Relaxed structures: Zr2InAl

In Zr2InAl, one Al atom in 8 was replaced by Si, Zn or Cd. All runs used one cell of 32 atoms, in which the atoms and the lattice relaxed.

Zr2InAl (P4/mmm), relaxed in r2SCAN+SOC:
{"group": "P4/mmm", "cell": {"a": 3.074, "c": 8.704}, "sites": [["Al", "1d", 0.5, 0.5, 0.5], ["In", "1c", 0.5, 0.5, 0], ["Zr", "2g", 0, 0, 0.2685]]}

Si substituting for Al in Zr2InAl (P4/mmm), 1 in 8, relaxed in r2SCAN:
{"group": "I4/mmm", "cell": {"a": 8.695, "c": 17.314}, "sites": [["Al", "2b", 0, 0, 0.5], ["Al", "4c", 0, 0.5, 0], ["Al", "8h", 0.2451, 0.2451, 0.5], ["In", "4d", 0, 0.5, 0.25], ["In", "4e", 0, 0, 0.2498], ["In", "8f", 0.25, 0.25, 0.25], ["Si", "2a", 0, 0, 0], ["Zr", "16n", 0, 0.2473, 0.1136], ["Zr", "16n", 0, 0.2515, 0.3839]]}

Si substituting for Al in Zr2InAl (P4/mmm), 1 in 8, relaxed in PBEsol:
{"group": "I4/mmm", "cell": {"a": 8.621, "c": 17.118}, "sites": [["Al", "2b", 0, 0, 0.5], ["Al", "4c", 0, 0.5, 0], ["Al", "8h", 0.2456, 0.2456, 0.5], ["In", "4d", 0, 0.5, 0.25], ["In", "4e", 0, 0, 0.25], ["In", "8f", 0.25, 0.25, 0.25], ["Si", "2a", 0, 0, 0], ["Zr", "16n", 0, 0.2471, 0.1138], ["Zr", "16n", 0, 0.2516, 0.3837]]}

Si substituting for Al in Zr2InAl (P4/mmm), 1 in 8, relaxed in r2SCAN+SOC:
{"group": "I4/mmm", "cell": {"a": 8.695, "c": 17.306}, "sites": [["Al", "2b", 0, 0, 0.5], ["Al", "4c", 0, 0.5, 0], ["Al", "8h", 0.2451, 0.2451, 0.5], ["In", "4d", 0, 0.5, 0.25], ["In", "4e", 0, 0, 0.2498], ["In", "8f", 0.25, 0.25, 0.25], ["Si", "2a", 0, 0, 0], ["Zr", "16n", 0, 0.2473, 0.1136], ["Zr", "16n", 0, 0.2515, 0.3839]]}

Zn substituting for Al in Zr2InAl (P4/mmm), 1 in 8, relaxed in r2SCAN:
{"group": "I4/mmm", "cell": {"a": 8.692, "c": 17.384}, "sites": [["Al", "2b", 0, 0, 0.5], ["Al", "4c", 0, 0.5, 0], ["Al", "8h", 0.2493, 0.2493, 0.5], ["In", "4d", 0, 0.5, 0.25], ["In", "4e", 0, 0, 0.2494], ["In", "8f", 0.25, 0.25, 0.25], ["Zn", "2a", 0, 0, 0], ["Zr", "16n", 0, 0.2495, 0.1151], ["Zr", "16n", 0, 0.2499, 0.384]]}

Zn substituting for Al in Zr2InAl (P4/mmm), 1 in 8, relaxed in PBEsol:
{"group": "I4/mmm", "cell": {"a": 8.613, "c": 17.202}, "sites": [["Al", "2b", 0, 0, 0.5], ["Al", "4c", 0, 0.5, 0], ["Al", "8h", 0.2497, 0.2497, 0.5], ["In", "4d", 0, 0.5, 0.25], ["In", "4e", 0, 0, 0.2494], ["In", "8f", 0.25, 0.25, 0.25], ["Zn", "2a", 0, 0, 0], ["Zr", "16n", 0, 0.2495, 0.1155], ["Zr", "16n", 0, 0.2499, 0.3837]]}

Zn substituting for Al in Zr2InAl (P4/mmm), 1 in 8, relaxed in r2SCAN+SOC:
{"group": "I4/mmm", "cell": {"a": 8.691, "c": 17.379}, "sites": [["Al", "2b", 0, 0, 0.5], ["Al", "4c", 0, 0.5, 0], ["Al", "8h", 0.2493, 0.2493, 0.5], ["In", "4d", 0, 0.5, 0.25], ["In", "4e", 0, 0, 0.2494], ["In", "8f", 0.25, 0.25, 0.25], ["Zn", "2a", 0, 0, 0], ["Zr", "16n", 0, 0.2495, 0.1151], ["Zr", "16n", 0, 0.2499, 0.384]]}

Cd substituting for Al in Zr2InAl (P4/mmm), 1 in 8, relaxed in r2SCAN:
{"group": "I4/mmm", "cell": {"a": 8.715, "c": 17.457}, "sites": [["Al", "2b", 0, 0, 0.5], ["Al", "4c", 0, 0.5, 0], ["Al", "8h", 0.2494, 0.2494, 0.5], ["Cd", "2a", 0, 0, 0], ["In", "4d", 0, 0.5, 0.25], ["In", "4e", 0, 0, 0.2491], ["In", "8f", 0.25, 0.25, 0.25], ["Zr", "16n", 0, 0.2488, 0.3839], ["Zr", "16n", 0, 0.2534, 0.1172]]}

Cd substituting for Al in Zr2InAl (P4/mmm), 1 in 8, relaxed in PBEsol:
{"group": "I4/mmm", "cell": {"a": 8.633, "c": 17.28}, "sites": [["Al", "2b", 0, 0, 0.5], ["Al", "4c", 0, 0.5, 0], ["Al", "8h", 0.2497, 0.2497, 0.5], ["Cd", "2a", 0, 0, 0], ["In", "4d", 0, 0.5, 0.25], ["In", "4e", 0, 0, 0.249], ["In", "8f", 0.25, 0.25, 0.25], ["Zr", "16n", 0, 0.2487, 0.3836], ["Zr", "16n", 0, 0.2535, 0.1175]]}

Cd substituting for Al in Zr2InAl (P4/mmm), 1 in 8, relaxed in r2SCAN+SOC:
{"group": "I4/mmm", "cell": {"a": 8.713, "c": 17.451}, "sites": [["Al", "2b", 0, 0, 0.5], ["Al", "4c", 0, 0.5, 0], ["Al", "8h", 0.2494, 0.2494, 0.5], ["Cd", "2a", 0, 0, 0], ["In", "4d", 0, 0.5, 0.25], ["In", "4e", 0, 0, 0.2491], ["In", "8f", 0.25, 0.25, 0.25], ["Zr", "16n", 0, 0.2489, 0.3839], ["Zr", "16n", 0, 0.2533, 0.1172]]}
